Relaxed structures: CaRhN

One point defect at a time was put into CaRhN: N vacancy; Rh vacancy; C interstitial. The perfect cell has 24 atoms. Its lattice was held, and the atoms relaxed.

CaRhN (P42/mmc), relaxed in r2SCAN:
{"group": "P4_2/mmc", "cell": {"a": 3.733, "c": 6.957}, "sites": [["Ca", "2e", 0, 0, 0.25], ["N", "2c", 0, 0.5, 0], ["Rh", "2b", 0.5, 0.5, 0]]}

A neutral N vacancy in CaRhN (P42/mmc), 24-atom cell, relaxed in r2SCAN:
{"group": "Immm", "cell": {"a": 7.466, "b": 7.466, "c": 13.913}, "sites": [["Ca", "8m", 0.2444, 0, 0.1251], ["Ca", "8m", 0.2482, 0.5, 0.1251], ["N", "2a", 0, 0, 0], ["N", "2c", 0, 0, 0.5], ["N", "2d", 0, 0.5, 0], ["N", "8k", 0.25, 0.25, 0.25], ["Rh", "4g", 0, 0.2505, 0], ["Rh", "4h", 0, 0.2519, 0.5], ["Rh", "8l", 0, 0.2531, 0.2564]]}

A neutral N vacancy in CaRhN (P42/mmc), 24-atom cell, relaxed in PBEsol:
{"group": "Immm", "cell": {"a": 7.448, "b": 7.448, "c": 13.549}, "sites": [["Ca", "8m", 0.2448, 0.5, 0.3752], ["Ca", "8m", 0.2485, 0, 0.375], ["N", "2b", 0, 0.5, 0.5], ["N", "2c", 0, 0, 0.5], ["N", "2d", 0, 0.5, 0], ["N", "8k", 0.25, 0.25, 0.25], ["Rh", "4g", 0, 0.2475, 0], ["Rh", "4h", 0, 0.2495, 0.5], ["Rh", "8l", 0, 0.2462, 0.2433]]}

A neutral N vacancy in CaRhN (P42/mmc), 24-atom cell, relaxed in r2SCAN+SOC:
{"group": "Immm", "cell": {"a": 7.47, "b": 7.47, "c": 13.892}, "sites": [["Ca", "8m", 0.2445, 0.5, 0.3749], ["Ca", "8m", 0.2484, 0, 0.3749], ["N", "2b", 0, 0.5, 0.5], ["N", "2c", 0, 0, 0.5], ["N", "2d", 0, 0.5, 0], ["N", "8k", 0.25, 0.25, 0.25], ["Rh", "4g", 0, 0.2478, 0], ["Rh", "4h", 0, 0.2496, 0.5], ["Rh", "8l", 0, 0.2468, 0.2436]]}

A neutral Rh vacancy in CaRhN (P42/mmc), 24-atom cell, relaxed in r2SCAN:
{"group": "Immm", "cell": {"a": 7.466, "b": 7.466, "c": 13.913}, "sites": [["Ca", "16o", 0.2448, 0.2502, 0.3755], ["N", "4g", 0, 0.2507, 0], ["N", "4h", 0, 0.243, 0.5], ["N", "8m", 0.2494, 0.5, 0.2508], ["Rh", "2a", 0, 0, 0], ["Rh", "2c", 0, 0, 0.5], ["Rh", "2d", 0, 0.5, 0], ["Rh", "4i", 0, 0, 0.2438], ["Rh", "4j", 0, 0.5, 0.2466]]}

A neutral Rh vacancy in CaRhN (P42/mmc), 24-atom cell, relaxed in PBEsol:
{"group": "Immm", "cell": {"a": 7.448, "b": 7.448, "c": 13.549}, "sites": [["Ca", "16o", 0.2425, 0.2506, 0.1243], ["N", "4g", 0, 0.2447, 0], ["N", "4h", 0, 0.2507, 0.5], ["N", "8m", 0.2495, 0.5, 0.2498], ["Rh", "2a", 0, 0, 0], ["Rh", "2b", 0, 0.5, 0.5], ["Rh", "2c", 0, 0, 0.5], ["Rh", "4i", 0, 0, 0.2585], ["Rh", "4j", 0, 0.5, 0.2575]]}

A neutral Rh vacancy in CaRhN (P42/mmc), 24-atom cell, relaxed in r2SCAN+SOC:
{"group": "Immm", "cell": {"a": 7.47, "b": 7.47, "c": 13.892}, "sites": [["Ca", "16o", 0.2445, 0.2503, 0.1245], ["N", "4g", 0, 0.2431, 0], ["N", "4h", 0, 0.2507, 0.5], ["N", "8m", 0.2494, 0.5, 0.2493], ["Rh", "2a", 0, 0, 0], ["Rh", "2b", 0, 0.5, 0.5], ["Rh", "2c", 0, 0, 0.5], ["Rh", "4i", 0, 0, 0.2562], ["Rh", "4j", 0, 0.5, 0.2537]]}

A neutral C interstitial in CaRhN (P42/mmc), 24-atom cell, relaxed in r2SCAN:
25
Lattice="0 7.4658 0 -7.4658 0 0 -3.7329 3.7329 6.9567" pbc="T T T"
Rh -5.67 5.525 0.002
N -3.808 5.525 0.008
Rh -1.947 5.525 0.018
N -0.073 5.525 0.022
Rh -1.789 1.792 0.194
N -7.309 1.792 0.513
C -6.245 1.792 1.28
Ca -3.846 3.655 1.709
Ca -3.846 7.395 1.709
Ca -7.634 3.847 1.871
Ca -7.634 7.203 1.871
Rh -5.776 1.792 3.182
Rh -2.001 9.258 3.443
N -5.64 3.669 3.512
N -2.01 3.659 3.542
Rh -5.584 5.525 3.528
N -5.64 7.381 3.512
N -2.01 7.39 3.542
Rh -2.022 5.525 3.704
Ca -7.459 3.562 5.179
Ca -7.459 7.488 5.179
Ca -3.828 3.627 5.279
Ca -3.828 7.422 5.279
Rh -9.121 5.525 6.507
N -7.273 5.525 6.72

A neutral C interstitial in CaRhN (P42/mmc), 24-atom cell, relaxed in PBEsol:
25
Lattice="0 7.448 0 -7.448 0 0 -3.724 3.724 6.7745" pbc="T T T"
N -3.798 5.511 0.005
Rh -1.942 5.511 0.012
N -0.076 5.512 0.007
Rh -1.795 1.788 0.243
N -7.297 1.788 0.481
C -6.233 1.788 1.265
Ca -3.843 3.646 1.662
Ca -3.843 7.377 1.662
Ca -7.6 3.84 1.815
Ca -7.6 7.183 1.815
Rh -5.757 1.788 3.151
Rh -1.981 9.235 3.335
N -5.623 3.661 3.433
N -2.003 3.652 3.434
Rh -5.569 5.511 3.433
N -5.623 7.362 3.433
N -2.003 7.371 3.434
Rh -2.025 5.511 3.57
Ca -7.446 3.555 5.046
Ca -7.446 7.468 5.046
Ca -3.82 3.633 5.148
Ca -3.82 7.39 5.148
Rh -9.106 5.511 6.321
N -7.263 5.511 6.558
Rh -9.383 9.235 6.757

A neutral C interstitial in CaRhN (P42/mmc), 24-atom cell, relaxed in r2SCAN+SOC:
25
Lattice="0 7.4695 0 -7.4695 0 0 -3.7348 3.7348 6.9462" pbc="T T T"
Rh -5.673 5.527 0.003
N -3.81 5.527 0.009
Rh -1.947 5.527 0.018
N -0.073 5.527 0.022
Rh -1.789 1.793 0.193
N -7.313 1.793 0.51
C -6.25 1.793 1.279
Ca -3.848 3.656 1.707
Ca -3.848 7.398 1.707
Ca -7.637 3.849 1.868
Ca -7.637 7.206 1.868
Rh -5.779 1.793 3.181
Rh -2.001 9.262 3.438
N -5.644 3.671 3.507
N -2.01 3.661 3.536
Rh -5.588 5.527 3.524
N -5.644 7.384 3.507
N -2.01 7.394 3.536
Rh -2.023 5.527 3.695
Ca -7.464 3.563 5.172
Ca -7.464 7.492 5.172
Ca -3.829 3.629 5.271
Ca -3.829 7.426 5.271
Rh -9.127 5.527 6.497
N -7.277 5.527 6.711
